Relaxed structures: WReS4

In WReS4, every W atom was replaced by Ti, Nb or Ta. Each began in the structure of WReS4, and the atoms and the lattice relaxed within its symmetry.

TiReS4 (P-6m2), held on the lattice of WReS4, spin-polarized, relaxed in rev-vdW-DF2 (VASP):
{"group": "P-6m2", "cell": {"a": 3.182, "c": 12.206}, "sites": [["Re", "1c", "1/3", "2/3", 0], ["S", "2h", "1/3", "2/3", 0.3733], ["S", "2i", "2/3", "1/3", 0.1264], ["Ti", "1f", "2/3", "1/3", 0.5]]}
